Relaxed structures: Fe2AlB2

In Fe2AlB2, one Al atom in 6 was replaced by Cd or Pb. All runs used one cell of 30 atoms, in which the atoms and the lattice relaxed.

Fe2AlB2 (P4/mbm), spin-polarized, relaxed in r2SCAN:
{"group": "P4/mbm", "cell": {"a": 5.547, "c": 2.859}, "sites": [["Al", "2b", 0, 0, 0.5], ["B", "4h", 0.1125, 0.3875, 0.5], ["Fe", "4g", 0.1738, 0.6738, 0]]}

Fe2AlB2 (P4/mbm), spin-polarized, relaxed in HSE06:
{"group": "P4/mbm", "cell": {"a": 5.544, "c": 2.848}, "sites": [["Al", "2b", 0, 0, 0.5], ["B", "4h", 0.112, 0.388, 0.5], ["Fe", "4g", 0.1752, 0.6752, 0]]}

Cd substituting for Al in Fe2AlB2 (P4/mbm), 1 in 6, spin-polarized, relaxed in r2SCAN:
{"group": "P4/m", "cell": {"a": 5.597, "c": 8.601}, "sites": [["Al", "1c", 0.5, 0.5, 0], ["Al", "2g", 0, 0, 0.3354], ["Al", "2h", 0.5, 0.5, 0.3357], ["B", "4j", 0.1163, 0.3978, 0], ["B", "8l", 0.1125, 0.3873, 0.3341], ["Cd", "1a", 0, 0, 0], ["Fe", "4k", 0.1725, 0.6737, 0.5], ["Fe", "8l", 0.1771, 0.6646, 0.1718]]}

Cd substituting for Al in Fe2AlB2 (P4/mbm), 1 in 6, spin-polarized, relaxed in PBEsol:
{"group": "P4/m", "cell": {"a": 5.604, "c": 8.453}, "sites": [["Al", "1c", 0.5, 0.5, 0], ["Al", "2g", 0, 0, 0.3345], ["Al", "2h", 0.5, 0.5, 0.3366], ["B", "4j", 0.1158, 0.3961, 0], ["B", "8l", 0.1129, 0.3862, 0.3342], ["Cd", "1a", 0, 0, 0], ["Fe", "4k", 0.1706, 0.671, 0.5], ["Fe", "8l", 0.1764, 0.6609, 0.172]]}

Cd substituting for Al in Fe2AlB2 (P4/mbm), 1 in 6, spin-polarized, relaxed in HSE06:
{"group": "P4/m", "cell": {"a": 5.609, "c": 8.645}, "sites": [["Al", "1c", 0.5, 0.5, 0], ["Al", "2g", 0, 0, 0.3362], ["Al", "2h", 0.5, 0.5, 0.3363], ["B", "4j", 0.1167, 0.3975, 0], ["B", "8l", 0.1125, 0.3881, 0.336], ["Cd", "1a", 0, 0, 0], ["Fe", "4k", 0.1745, 0.6755, 0.5], ["Fe", "8l", 0.1774, 0.6646, 0.1708]]}

Pb substituting for Al in Fe2AlB2 (P4/mbm), 1 in 6, spin-polarized, relaxed in r2SCAN:
{"group": "P4/m", "cell": {"a": 5.625, "c": 8.705}, "sites": [["Al", "1c", 0.5, 0.5, 0], ["Al", "2g", 0, 0, 0.3412], ["Al", "2h", 0.5, 0.5, 0.3379], ["B", "4j", 0.1211, 0.4089, 0], ["B", "8l", 0.112, 0.3876, 0.3363], ["Fe", "4k", 0.1736, 0.6733, 0.5], ["Fe", "8l", 0.1798, 0.6666, 0.174], ["Pb", "1a", 0, 0, 0]]}

Pb substituting for Al in Fe2AlB2 (P4/mbm), 1 in 6, spin-polarized, relaxed in PBEsol:
{"group": "P4/m", "cell": {"a": 5.651, "c": 8.433}, "sites": [["Al", "1c", 0.5, 0.5, 0], ["Al", "2g", 0, 0, 0.3408], ["Al", "2h", 0.5, 0.5, 0.3377], ["B", "4j", 0.1208, 0.4064, 0], ["B", "8l", 0.1127, 0.3858, 0.3363], ["Fe", "4k", 0.1703, 0.6683, 0.5], ["Fe", "8l", 0.1765, 0.6596, 0.1739], ["Pb", "1a", 0, 0, 0]]}

Pb substituting for Al in Fe2AlB2 (P4/mbm), 1 in 6, spin-polarized, relaxed in HSE06:
{"group": "P4/m", "cell": {"a": 5.622, "c": 8.663}, "sites": [["Al", "1c", 0.5, 0.5, 0], ["Al", "2g", 0, 0, 0.3413], ["Al", "2h", 0.5, 0.5, 0.3369], ["B", "4j", 0.1206, 0.4082, 0], ["B", "8l", 0.1113, 0.3887, 0.3363], ["Fe", "4k", 0.1761, 0.676, 0.5], ["Fe", "8l", 0.1813, 0.6693, 0.1728], ["Pb", "1a", 0, 0, 0]]}
